Orthorhombic Tm2RuCo2Ga9 from first principles

The starting structure is that of Nd2Ru3Ga9 (Cmcm), with Nd replaced by Tm, and the Ru on one of its sites replaced by Co.

Method
VASP relaxed the atoms and the lattice in PBE, with PBE PAW potentials (Co, Ga_d, Ru_pv, Tm_3), a 520 eV cutoff, Gaussian smearing of 0.1 eV and 4×4×3 k-points along the computed cell's own vectors. The spins are collinear and spin–orbit coupling is left out, so no moment has an orbital part. An atom's moment is the part within a sphere round it, so the atoms' moments needn't add up to the cell's.

Computing times, on virtual CPUs of a shared Intel Xeon server
Method | k-points | Work | Runs | Total CPU time
PBE (VASP) | 4×4×3 | 1 cell of 28 atoms, relaxed | 4 | 6.8 h
A total includes any relaxation, mostly from another method's geometry, and further runs for band edges, spin states, other properties or references, whose cells and meshes can differ.

The 4f electrons of Tm are frozen in the core, as in Tm³⁺, so no computed moment includes theirs. By Hund's rules the free ion has 7 μB, from spin and orbit together, and a crystal's field can lower that. The PBE formation energy is against the pure elements, each relaxed by the same method, and has no fitted corrections. In a test on known compounds, such values lay typically 0.05 eV per atom from measured enthalpies, and over 0.18 in one case of ten. It doesn't show whether the crystal is stable against other compounds.

Structure
The crystal is orthorhombic (Cmcm). Its 28-atom cell in JSON:
{"lattice_angstrom": [[6.3159, -3.7541, 0.0], [6.3159, 3.7541, 0.0], [0.0, 0.0, 9.4605]], "species": ["Co", "Co", "Co", "Co", "Ga", "Ga", "Ga", "Ga", "Ga", "Ga", "Ga", "Ga", "Ga", "Ga", "Ga", "Ga", "Ga", "Ga", "Ga", "Ga", "Ga", "Ga", "Ru", "Ru", "Tm", "Tm", "Tm", "Tm"], "fractional": [[0.672, 0.672, 0.0], [0.328, 0.328, 0.0], [0.328, 0.328, 0.5], [0.672, 0.672, 0.5], [0.8585, 0.1415, 0.25], [0.1415, 0.8585, 0.75], [0.6542, 0.0032, 0.0758], [0.3458, 0.9968, 0.9242], [0.3458, 0.9968, 0.5758], [0.9968, 0.3458, 0.4242], [0.6542, 0.0032, 0.4242], [0.0032, 0.6542, 0.5758], [0.0032, 0.6542, 0.9242], [0.9968, 0.3458, 0.0758], [0.6615, 0.3385, 0.559], [0.3385, 0.6615, 0.441], [0.3385, 0.6615, 0.059], [0.6615, 0.3385, 0.941], [0.4366, 0.3408, 0.25], [0.5634, 0.6592, 0.75], [0.6592, 0.5634, 0.25], [0.3408, 0.4366, 0.75], [0.0, 0.0, 0.0], [0.0, 0.0, 0.5], [0.3151, 0.9991, 0.25], [0.6849, 0.0009, 0.75], [0.0009, 0.6849, 0.25], [0.9991, 0.3151, 0.75]]}

Spin moments in μB, without the 4f electrons of Tm, in the same order of atoms:
PBE: 0.00 0.00 0.00 0.00 0.00 0.00 0.00 0.00 0.00 0.00 0.00 0.00 0.00 0.00 0.00 0.00 0.00 0.00 0.00 0.00 0.00 0.00 0.00 0.00 0.00 0.00 0.00 0.00

Results
Property | Method and value
Net spin moment of the 28-atom cell, without the 4f electrons of Tm | PBE gives 0.00 μB
Formation energy | PBE gives −0.479 eV/atom
Volume | PBE gives 16.02 Å³ per atom

In PBE the state given has no atom with a moment of 0.1 μB or more, and no gap or one of under 0.1 eV. Its spins started with sizes of 2.5 μB on Co. The crystal was first relaxed from a start with parallel spins, and two other patterns of signs were then tried at that geometry. Both ended with much the same moments as the first. An order that wasn't tried may lie lower. The relaxation kept the symmetry of the atoms and their starting spins. Any distortions of under 0.02 Å were then averaged out.